Relaxed structures: InB3P2Sb2

In InB3P2Sb2, a fraction x of the P atoms was replaced by As. Every composition used one cell of 8 atoms with 2 of these sites, and the atoms and the lattice relaxed.

InB3P2Sb2 (C2), relaxed in SOGGA11 (VASP):
{"group": "C2", "cell": {"a": 11.261, "b": 5.248, "c": 5.309, "beta": 115.63}, "sites": [["B", "2b", 0, 0.3061, 0.5], ["B", "4c", 0.2497, 0.7439, 0.695], ["In", "2a", 0, 0.693, 0], ["P", "4c", 0.142, 0.4672, 0.4329], ["Sb", "4c", 0.1352, 0.0393, 0.8488]]}

InB3P2Sb2 (C2), relaxed in r2SCAN+rVV10 (our DFT code):
{"group": "C2", "cell": {"a": 11.327, "b": 5.233, "c": 5.271, "beta": 115.64}, "sites": [["B", "2b", 0, 0.2982, 0.5], ["B", "4c", 0.2497, 0.745, 0.7019], ["In", "2a", 0, 0.7002, 0], ["P", "4c", 0.1398, 0.4694, 0.4261], ["Sb", "4c", 0.1346, 0.0365, 0.8515]]}

InB3P2Sb2 (C2), relaxed in HSE12 (our DFT code):
{"group": "C2", "cell": {"a": 11.309, "b": 5.22, "c": 5.251, "beta": 115.61}, "sites": [["B", "2b", 0, 0.2964, 0.5], ["B", "4c", 0.2499, 0.745, 0.704], ["In", "2a", 0, 0.701, 0], ["P", "4c", 0.1396, 0.4695, 0.4257], ["Sb", "4c", 0.1348, 0.0368, 0.8519]]}

InB3P2Sb2 (C2), relaxed in HSE06 (our DFT code):
{"group": "C2", "cell": {"a": 11.318, "b": 5.227, "c": 5.26, "beta": 115.6}, "sites": [["B", "2b", 0, 0.2969, 0.5], ["B", "4c", 0.2499, 0.7449, 0.7034], ["In", "2a", 0, 0.7006, 0], ["P", "4c", 0.1398, 0.4694, 0.4261], ["Sb", "4c", 0.1349, 0.037, 0.8518]]}

InB3P2Sb2 (C2), relaxed in LDA (CP2K):
{"group": "C2", "cell": {"a": 11.218, "b": 5.182, "c": 5.221, "beta": 115.64}, "sites": [["B", "2b", 0, 0.2986, 0.5], ["B", "4c", 0.2498, 0.7445, 0.7022], ["In", "2a", 0, 0.7007, 0], ["P", "4c", 0.1402, 0.4687, 0.4272], ["Sb", "4c", 0.1349, 0.0371, 0.8512]]}

InB3AsPSb2 (P1), relaxed in PBEsol (our DFT code):
8
Lattice="5.7292 -2.6253 -0.0232 5.7439 2.6572 0.0028 -2.3031 0.0173 4.7768" pbc="T T T"
Sb 9.587 0.226 0.698
B 2.243 1.261 1.384
As 6.354 -0.133 2.021
B 4.518 -1.093 2.401
P 2.81 -0.15 2.731
B 1.259 -1.265 3.395
Sb -0.406 0.211 4.082
In 3.427 1.132 4.712

InB3AsPSb2 (P1), relaxed in SOGGA11 (VASP):
8
Lattice="5.7308 -2.6389 -0.0341 5.7483 2.6771 0 -2.3099 0.0233 4.825" pbc="T T T"
Sb 9.593 0.247 0.704
B 2.236 1.268 1.415
As 6.362 -0.134 2.061
B 4.509 -1.066 2.42
P 2.801 -0.152 2.726
B 1.27 -1.262 3.401
Sb -0.41 0.226 4.115
In 3.421 1.11 4.751

InB3AsPSb2 (P1), relaxed in r2SCAN+rVV10 (our DFT code):
8
Lattice="5.7545 -2.633 -0.0211 5.7696 2.6658 0.0035 -2.3121 0.0159 4.7916" pbc="T T T"
Sb 9.637 0.221 0.702
B 2.253 1.267 1.388
As 6.38 -0.129 2.022
B 4.539 -1.1 2.41
P 2.826 -0.147 2.748
B 1.264 -1.268 3.408
Sb -0.415 0.205 4.094
In 3.445 1.137 4.73

InB3AsPSb2 (P1), relaxed in HSE12 (our DFT code):
8
Lattice="5.7453 -2.6266 -0.0155 5.76 2.6584 0.0064 -2.3048 0.0136 4.7747" pbc="T T T"
Sb 9.619 0.219 0.706
B 2.251 1.263 1.379
As 6.37 -0.129 2.018
B 4.537 -1.104 2.404
P 2.823 -0.148 2.743
B 1.26 -1.27 3.406
Sb -0.409 0.205 4.081
In 3.444 1.136 4.716

InB3AsPSb2 (P1), relaxed in HSE06 (our DFT code):
8
Lattice="5.7509 -2.6301 -0.0167 5.7659 2.6628 0.0056 -2.3079 0.0138 4.7838" pbc="T T T"
Sb 9.628 0.221 0.706
B 2.253 1.264 1.383
As 6.377 -0.129 2.022
B 4.54 -1.104 2.408
P 2.825 -0.149 2.746
B 1.262 -1.271 3.411
Sb -0.409 0.207 4.089
In 3.447 1.137 4.723

InB3AsPSb2 (P1), relaxed in LDA (CP2K):
8
Lattice="5.7005 -2.6093 -0.0206 5.7143 2.6392 0.0046 -2.2896 0.0169 4.7448" pbc="T T T"
Sb 9.541 0.22 0.697
B 2.235 1.251 1.372
As 6.322 -0.134 2.009
B 4.494 -1.09 2.387
P 2.797 -0.148 2.716
B 1.253 -1.256 3.378
Sb -0.406 0.208 4.052
In 3.413 1.13 4.685

InB3As2Sb2 (C2), relaxed in PBEsol (our DFT code):
{"group": "C2", "cell": {"a": 11.675, "b": 5.348, "c": 5.36, "beta": 116.1}, "sites": [["As", "4c", 0.1388, 0.4686, 0.4245], ["B", "2b", 0, 0.2782, 0.5], ["B", "4c", 0.25, 0.2481, 0.278], ["In", "2a", 0, 0.7171, 0], ["Sb", "4c", 0.1354, 0.0356, 0.8534]]}

InB3As2Sb2 (C2), relaxed in HSE12 (our DFT code):
{"group": "C2", "cell": {"a": 11.7, "b": 5.35, "c": 5.359, "beta": 116.08}, "sites": [["As", "4c", 0.1382, 0.4693, 0.4227], ["B", "2b", 0, 0.2773, 0.5], ["B", "4c", 0.25, 0.248, 0.2771], ["In", "2a", 0, 0.7183, 0], ["Sb", "4c", 0.1351, 0.0349, 0.8534]]}

InB3As2Sb2 (C2), relaxed in HSE06 (our DFT code):
{"group": "C2", "cell": {"a": 11.715, "b": 5.359, "c": 5.369, "beta": 116.08}, "sites": [["As", "4c", 0.1383, 0.4692, 0.423], ["B", "2b", 0, 0.2774, 0.5], ["B", "4c", 0.25, 0.248, 0.2772], ["In", "2a", 0, 0.7182, 0], ["Sb", "4c", 0.1352, 0.035, 0.8533]]}

InB3As2Sb2 (C2), relaxed in LDA (CP2K):
{"group": "C2", "cell": {"a": 11.61, "b": 5.312, "c": 5.321, "beta": 116.08}, "sites": [["As", "4c", 0.1388, 0.4684, 0.4243], ["B", "2b", 0, 0.2776, 0.5], ["B", "4c", 0.25, 0.7481, 0.7229], ["In", "2a", 0, 0.7183, 0], ["Sb", "4c", 0.1352, 0.0355, 0.8531]]}
